Relaxed structures: MoRuN2

Biaxial strain was applied to MoRuN2 in the (001) plane. Positive strain is tensile. Indices refer to the conventional cell of the ordered crystal (Cmc21). On the hexagonal axes of the simpler crystal in which Mo and Ru aren't told apart, (001) is of the type {0001}. The atoms and the rest of the lattice relaxed, so that the only stress is the imposed one.

MoRuN2 (Cmc21), -2% biaxial strain in the (001) plane, relaxed in PBE (VASP):
{"group": "Cmc2_1", "cell": {"a": 5.576, "b": 9.56, "c": 5.899}, "sites": [["Mo", "8b", 0.2403, 0.246, 0.4885], ["N", "4a", 0, 0.1733, 0.7547], ["N", "4a", 0, 0.3312, 0.2465], ["N", "8b", 0.2481, 0.0845, 0.2579], ["Ru", "4a", 0, 0.0021, 0.9663], ["Ru", "4a", 0, 0.4968, 0.9667]]}

MoRuN2 (Cmc21), -1% biaxial strain in the (001) plane, relaxed in PBE (VASP):
{"group": "Cmc2_1", "cell": {"a": 5.632, "b": 9.658, "c": 5.854}, "sites": [["Mo", "8b", 0.238, 0.2456, 0.4878], ["N", "4a", 0, 0.1745, 0.7565], ["N", "4a", 0, 0.3306, 0.2452], ["N", "8b", 0.2482, 0.0843, 0.2581], ["Ru", "4a", 0, 0.0024, 0.9663], ["Ru", "4a", 0, 0.4974, 0.9672]]}

MoRuN2 (Cmc21), +1% biaxial strain in the (001) plane, relaxed in PBE (VASP):
{"group": "Cmc2_1", "cell": {"a": 5.746, "b": 9.853, "c": 5.74}, "sites": [["Mo", "8b", 0.2348, 0.2447, 0.4878], ["N", "4a", 0, 0.1769, 0.762], ["N", "4a", 0, 0.329, 0.2433], ["N", "8b", 0.2484, 0.0842, 0.2575], ["Ru", "4a", 0, 0.0014, 0.9656], ["Ru", "4a", 0, 0.4983, 0.9655]]}

MoRuN2 (Cmc21), +2% biaxial strain in the (001) plane, relaxed in PBE (VASP):
{"group": "Cmc2_1", "cell": {"a": 5.803, "b": 9.95, "c": 5.679}, "sites": [["Mo", "8b", 0.2332, 0.2424, 0.4882], ["N", "4a", 0, 0.1792, 0.7677], ["N", "4a", 0, 0.329, 0.2459], ["N", "8b", 0.2475, 0.0838, 0.2558], ["Ru", "4a", 0, 0, 0.9633], ["Ru", "4a", 0, 0.4961, 0.9619]]}

MoRuN2 (Cmc21), +2% biaxial strain in the (001) plane, other dimensions held, relaxed in PBE (VASP):
{"group": "Cmc2_1", "cell": {"a": 5.803, "b": 9.95, "c": 5.805}, "sites": [["Mo", "8b", 0.2338, 0.2423, 0.4867], ["N", "4a", 0, 0.1794, 0.7645], ["N", "4a", 0, 0.3282, 0.2472], ["N", "8b", 0.2473, 0.084, 0.2606], ["Ru", "4a", 0, 0.0017, 0.9609], ["Ru", "4a", 0, 0.4971, 0.9598]]}
